Computed properties of InB6As7 (R3)

This crystal was built from AlB6N7 (R3; itself made from BN by substitution) by replacing N by As, then replacing Al by In.

Method
VASP relaxed the cell in r2SCAN, with PBE PAW potentials (B, As, In_d), a 520 eV cutoff, Gaussian smearing of 0.02 eV. That geometry also served for G0W0@HSE06 (VASP). A copy was also relaxed with PBEsol (VASP).

Computing times, on virtual CPUs of a shared Intel Xeon server
Method | k-points | One run
r2SCAN (VASP) | 4×4×4 | not given
r2SCAN (GPAW) | 4×4×4 | 4.3 min on 2 CPUs
PBEsol (VASP) | 4×4×4 | not given
SCAN (GPAW) | 4×4×4 | 4.9 min on 2 CPUs
HSE06 (VASP) | 3×3×3 | not given
G0W0@HSE06 (VASP) | 3×3×3 | not given
evGW@r2SCAN (VASP) | 2×2×2 | not given
RPA@r2SCAN (VASP) | n/a | not given
One run is the wall time to compute the 14-atom cell from scratch, at fixed geometry with those k-points, plus any analysis of its bands, orbitals and charges, which differs between methods. Semilocal runs correct the energies, forces and stresses of HSE06 (VASP) for a coarse k-mesh, and a single run's time leaves them out. The RPA's time for a cell covers about twenty starts of its program, on the primitive cell and several k-meshes, which count as one run.

The G0W0@HSE06 k-mesh misses a band edge, which was reached by a step of 0.10 eV along the r2SCAN bands.

Structure
The crystal is trigonal (R3). Its primitive cell in POSCAR format:
InB6As7
1.0
4.6473 2.6831 2.8783
-4.6473 2.6831 2.8783
0 -5.3662 2.8783
B As In
6 7 1
Direct
0.4599 0.8934 0.742
0.8934 0.742 0.4599
0.3416 0.62 0.1933
0.742 0.4599 0.8934
0.1933 0.3416 0.62
0.62 0.1933 0.3416
0.3312 0.3312 0.3312
0.6637 0.1545 0.998
0.1545 0.998 0.6637
0.5851 0.8689 0.4343
0.998 0.6637 0.1545
0.4343 0.5851 0.8689
0.8689 0.4343 0.5851
0.0413 0.0413 0.0413

Properties
Band gap (eV): r2SCAN gives 1.41, G0W0@HSE06 gives 2.02, PBEsol gives 1.09
Formation energy (eV/atom): r2SCAN gives 0.010, PBEsol gives 0.088
Volume per atom (Å³): r2SCAN gives 15.38, PBEsol gives 15.23
Mean static permittivity: PBEsol gives 11.9

In r2SCAN the gap is indirect; the valence edge is mainly As p and B p. evGW@r2SCAN tends to overestimate gaps. The self-consistent evGW@r2SCAN in the program VASP gives a band gap of 1.93 eV. Hartree-Fock in the program VASP has no result, as it failed a test of convergence.

Stability
At 0 K, PBEsol finds no imaginary vibration at the zone centre. The RPA's numerical error is about 5 meV per atom in a crystal with a clear gap and 15 in one without, or at times three times that, so it doesn't resolve smaller differences. In RPA@r2SCAN (VASP), at the r2SCAN geometry, this crystal's formation energy from the elements is −0.029 eV/atom.